Relaxed structures: H2MnAsO5

One point defect at a time was put into H2MnAsO5: H vacancy; Mn vacancy; Li interstitial. The perfect cell has 36 atoms. Its lattice was held, and the atoms relaxed.

H2MnAsO5 (C2/c), spin-polarized, not the ground state, relaxed in PBEsol:
{"group": "C2/c", "cell": {"a": 6.897, "b": 7.953, "c": 7.458, "beta": 111.07}, "sites": [["As", "4e", 0, 0.436, 0.75], ["H", "8f", 0.0876, 0.0337, 0.2012], ["Mn", "4d", 0.25, 0.25, 0.5], ["O", "4e", 0, 0.1093, 0.25], ["O", "8f", 0.0272, 0.3142, 0.5741], ["O", "8f", 0.2204, 0.4457, 0.344]]}

A neutral H vacancy in H2MnAsO5 (C2/c), 36-atom cell, spin-polarized, not the ground state, relaxed in PBEsol:
35
Lattice="6.8974 0 0.0204 0 -7.9528 0 -0.7467 3.9764 -6.9615" pbc="T T T"
Mn 4.461 -2.005 -6.85
O 6.146 1.466 -6.459
O 2.733 -2.511 -6.409
O 0.787 -4.448 -5.908
O 4.193 -0.381 -5.907
H 2.759 0.254 -5.532
O 5.279 -2.744 -5.371
As 2.01 -3.509 -5.215
As 5.474 0.536 -5.222
O 2.025 0.856 -5.187
H 4.721 -3.513 -5.056
H 1.274 0.261 -4.866
O -0.17 -0.418 -4.58
O 3.295 -4.396 -4.51
O 1.31 -2.515 -4.035
O 4.795 1.478 -3.988
Mn 6.459 -2.024 -3.565
Mn 3.049 1.967 -3.5
O 1.322 -5.478 -2.961
O 4.794 -1.428 -2.945
O 6.276 -3.569 -2.436
O 2.869 0.45 -2.356
H 1.398 -0.312 -2.116
H 4.932 -4.33 -1.905
As 0.668 -4.472 -1.766
O 0.667 -0.917 -1.784
As 4.143 -0.484 -1.702
O 4.253 -4.97 -1.5
H -0.036 -0.313 -1.391
H 3.478 -4.401 -1.197
O 1.959 -3.57 -1.104
O 5.412 0.447 -1.015
O -0.011 -5.413 -0.52
O 3.489 -1.493 -0.51
Mn 1.74 -1.99 -0.02

A neutral Mn vacancy in H2MnAsO5 (C2/c), 36-atom cell, spin-polarized, not the ground state, relaxed in PBEsol:
{"group": "P-1", "cell": {"a": 6.897, "b": 7.953, "c": 8.052, "alpha": 119.59, "beta": 95.47, "gamma": 90.0}, "sites": [["As", "2i", 0.1312, 0.563, 0.2342], ["As", "2i", 0.3939, 0.9415, 0.7262], ["H", "2i", 0.0114, 0.0009, 0.1617], ["H", "2i", 0.1644, 0.3355, 0.6789], ["H", "2i", 0.237, 0.0878, 0.2455], ["H", "2i", 0.4647, 0.4723, 0.7968], ["Mn", "1h", 0.5, 0.5, 0.5], ["Mn", "2i", 0.253, 0.748, 0.9632], ["O", "2i", 0.012, 0.3411, 0.1044], ["O", "2i", 0.0393, 0.2675, 0.6726], ["O", "2i", 0.1484, 0.965, 0.1773], ["O", "2i", 0.2101, 0.8687, 0.8175], ["O", "2i", 0.266, 0.5615, 0.4227], ["O", "2i", 0.2892, 0.6063, 0.1076], ["O", "2i", 0.3032, 0.9936, 0.5649], ["O", "2i", 0.365, 0.521, 0.7352], ["O", "2i", 0.4289, 0.2331, 0.3421], ["O", "2i", 0.4952, 0.8593, 0.0629]]}

A neutral Li interstitial in H2MnAsO5 (C2/c), 36-atom cell, spin-polarized, not the ground state, relaxed in PBEsol:
37
Lattice="6.8974 0 0.0204 0 -7.9528 0 -0.7467 3.9764 -6.9615" pbc="T T T"
Mn 1.014 2.001 -6.934
O 2.627 -2.403 -6.4
O 6.172 1.567 -6.361
O 0.804 -4.235 -6.01
O 4.265 -0.34 -5.909
H 2.819 0.303 -5.566
H 6.228 -3.698 -5.548
O 5.489 -3.096 -5.215
As 5.502 0.564 -5.178
O 2.062 0.879 -5.212
As 2.051 -3.402 -5.149
H 4.736 -3.695 -4.901
H 1.325 0.267 -4.894
O 3.327 -4.377 -4.589
O -0.137 -0.414 -4.57
O 1.36 -2.513 -3.893
O 4.848 1.484 -3.911
Mn 3.1 -5.937 -3.477
Mn 6.464 -1.985 -3.482
O 1.342 -5.387 -3.051
O 4.688 -1.451 -3.043
O 6.26 -3.538 -2.341
H 1.314 -0.339 -2.224
O 2.83 0.507 -2.245
H 4.865 -4.249 -2.056
As 0.691 -4.438 -1.798
O 0.623 -0.88 -1.751
O 4.111 -4.835 -1.72
As 4.124 -0.53 -1.741
H 6.737 -0.278 -1.451
H 3.39 -4.209 -1.389
O 1.945 -3.522 -1.099
O 5.398 0.383 -1.084
Li 1.788 -6.784 -0.597
O 0.188 -5.559 -0.614
O 3.505 -1.508 -0.512
Mn 5.218 -5.94 -0.007
